Relaxed structures: PtBi

One point defect at a time was put into PtBi: Bi vacancy; Pt vacancy. The perfect cell has 48 atoms. Its lattice was held, and the atoms relaxed.

A neutral Bi vacancy in PtBi (P63/mmc), 48-atom cell, relaxed in PBEsol:
{"group": "R32", "cell": {"a": 15.115, "c": 16.45}, "sites": [["Bi", "6c", 0, 0, 0.1683], ["Bi", "9d", 0, 0.3338, 0], ["Bi", "9d", 0, 0.8331, 0], ["Bi", "9e", 0, 0.4983, 0.5], ["Bi", "18f", 0.0002, 0.8372, 0.3412], ["Bi", "18f", 0.001, 0.5027, 0.8332], ["Pt", "18f", 0.0003, 0.1663, 0.251], ["Pt", "18f", 0.0006, 0.1705, 0.5813], ["Pt", "18f", 0.0013, 0.1666, 0.0836], ["Pt", "18f", 0.0018, 0.6727, 0.7491]]}

A neutral Pt vacancy in PtBi (P63/mmc), 48-atom cell, relaxed in PBEsol:
{"group": "R-3", "cell": {"a": 15.115, "c": 16.45}, "sites": [["Bi", "18f", 0.0004, 0.8322, 0.0837], ["Bi", "18f", 0.0007, 0.6683, 0.5842], ["Bi", "18f", 0.0015, 0.1678, 0.2486], ["Bi", "18f", 0.0016, 0.8388, 0.415], ["Pt", "3a", 0, 0, 0], ["Pt", "6c", 0, 0, 0.1647], ["Pt", "6c", 0, 0, 0.3334], ["Pt", "9d", 0, 0.5, 0.5], ["Pt", "9e", 0, 0.5, 0], ["Pt", "18f", 0.0015, 0.4979, 0.3336], ["Pt", "18f", 0.0043, 0.5005, 0.1672]]}
